YAlTe3 (P21/m)

YAlTe3 was built from BiAlTe3 (P21/m) by replacing Bi by Y.

How was it computed?
We optimised the atoms and lattice with plane-wave r2SCAN in our DFT code, keeping the symmetry. For comparison we relaxed it with the hybrid HSE06 (VASP) and PBEsol (our DFT code).

Computing times, on virtual CPUs of a shared Intel Xeon server
Method | k-points | One run
r2SCAN (our DFT code) | 3×6×3 | 1.8 min on 1 CPU
PBEsol (our DFT code) | 3×6×3 | 64 s on 1 CPU
SCAN (VASP) | 3×6×3 | not given
SCAN0 (VASP) | 2×4×1 | not given
HSE06 (VASP) | 2×4×2 | not given
One run is the wall time to compute the 10-atom cell from scratch, at fixed geometry with those k-points, plus any analysis of its bands, orbitals and charges, which differs between methods. Semilocal runs correct the energies, forces and stresses of HSE06 (VASP) for a coarse k-mesh, and a single run's time leaves them out.

Spin-orbit coupling is left out of the properties listed below, though the crystal holds Te. The HSE06 k-mesh is coarse, which can put its gap about 0.05 eV off.

Where are the atoms?
The crystal is monoclinic (P21/m). Its primitive cell in POSCAR format:
YAlTe3
1.0
8.022 0 0.1735
0 4.2344 0
-0.0838 0 10.6584
Al Te Y
2 6 2
Direct
0.4523 0.75 0.6195
0.5477 0.25 0.3805
0.0066 0.75 0.8253
0.9934 0.25 0.1747
0.5127 0.75 0.8548
0.4873 0.25 0.1452
0.7196 0.75 0.4658
0.2804 0.25 0.5342
0.2132 0.75 0.0589
0.7868 0.25 0.9411

What does the calculation predict?
Method | Band gap (eV) | Formation energy (eV/atom) | Volume per atom (Å³) | Bulk modulus (GPa)
r2SCAN | 1.28 | −1.057 | 36.21 | n/a
HSE06 | 1.65 | −1.067 | 35.99 | n/a
PBEsol | 0.94 | −0.835 | 34.37 | 21

In r2SCAN the gap is indirect; the valence edge is mainly Te p; the conduction edge is mainly Al s and Al p. SCAN0 typically makes a semiconductor's gap 0.7 eV too wide. The hybrid SCAN0 in the program VASP disagrees on the band gap, giving 2.42 eV. The machine-learned potential PET-OMAD-S+D3(BJ) disagrees on the volume per atom, giving 31.81 Å³.

What is known of its stability?
At 0 K, r2SCAN finds no imaginary vibration at the zone centre, though the machine-learned potential PET-OMAD-S+D3(BJ) finds it unstable against strain.